Relaxed structures: CaC2

A uniaxial stress strained CaC2 along [110]. Positive strain is tensile. The atoms and the rest of the lattice relaxed, so that the only stress is the imposed one.

CaC2 (I4/mmm), +0.5% uniaxial strain along [110], relaxed in r2SCAN (VASP):
{"group": "Fmmm", "cell": {"a": 5.472, "b": 5.504, "c": 6.404}, "sites": [["C", "8i", 0, 0, 0.4021], ["Ca", "4a", 0, 0, 0]]}

CaC2 (I4/mmm), +0.5% uniaxial strain along [110], relaxed in PBEsol (VASP):
{"group": "Fmmm", "cell": {"a": 5.404, "b": 5.436, "c": 6.344}, "sites": [["C", "8i", 0, 0, 0.4006], ["Ca", "4a", 0, 0, 0]]}

CaC2 (I4/mmm), +1% uniaxial strain along [110], relaxed in r2SCAN (VASP):
{"group": "Fmmm", "cell": {"a": 5.467, "b": 5.531, "c": 6.402}, "sites": [["C", "8i", 0, 0, 0.402], ["Ca", "4a", 0, 0, 0]]}

CaC2 (I4/mmm), +1% uniaxial strain along [110], relaxed in PBEsol (VASP):
{"group": "Fmmm", "cell": {"a": 5.399, "b": 5.463, "c": 6.342}, "sites": [["C", "8i", 0, 0, 0.4005], ["Ca", "4a", 0, 0, 0]]}

CaC2 (I4/mmm), +1.5% uniaxial strain along [110], relaxed in r2SCAN (VASP):
{"group": "Fmmm", "cell": {"a": 5.462, "b": 5.559, "c": 6.4}, "sites": [["C", "8i", 0, 0, 0.402], ["Ca", "4a", 0, 0, 0]]}

CaC2 (I4/mmm), +1.5% uniaxial strain along [110], relaxed in PBEsol (VASP):
{"group": "Fmmm", "cell": {"a": 5.395, "b": 5.49, "c": 6.34}, "sites": [["C", "8i", 0, 0, 0.4005], ["Ca", "4a", 0, 0, 0]]}

CaC2 (I4/mmm), +1.5% uniaxial strain along [110], other dimensions held, relaxed in r2SCAN (VASP):
{"group": "Fmmm", "cell": {"a": 5.476, "b": 5.559, "c": 6.406}, "sites": [["C", "8i", 0, 0, 0.4021], ["Ca", "4a", 0, 0, 0]]}

CaC2 (I4/mmm), +1.5% uniaxial strain along [110], other dimensions held, relaxed in PBEsol (VASP):
{"group": "Fmmm", "cell": {"a": 5.409, "b": 5.49, "c": 6.346}, "sites": [["C", "8i", 0, 0, 0.4006], ["Ca", "4a", 0, 0, 0]]}
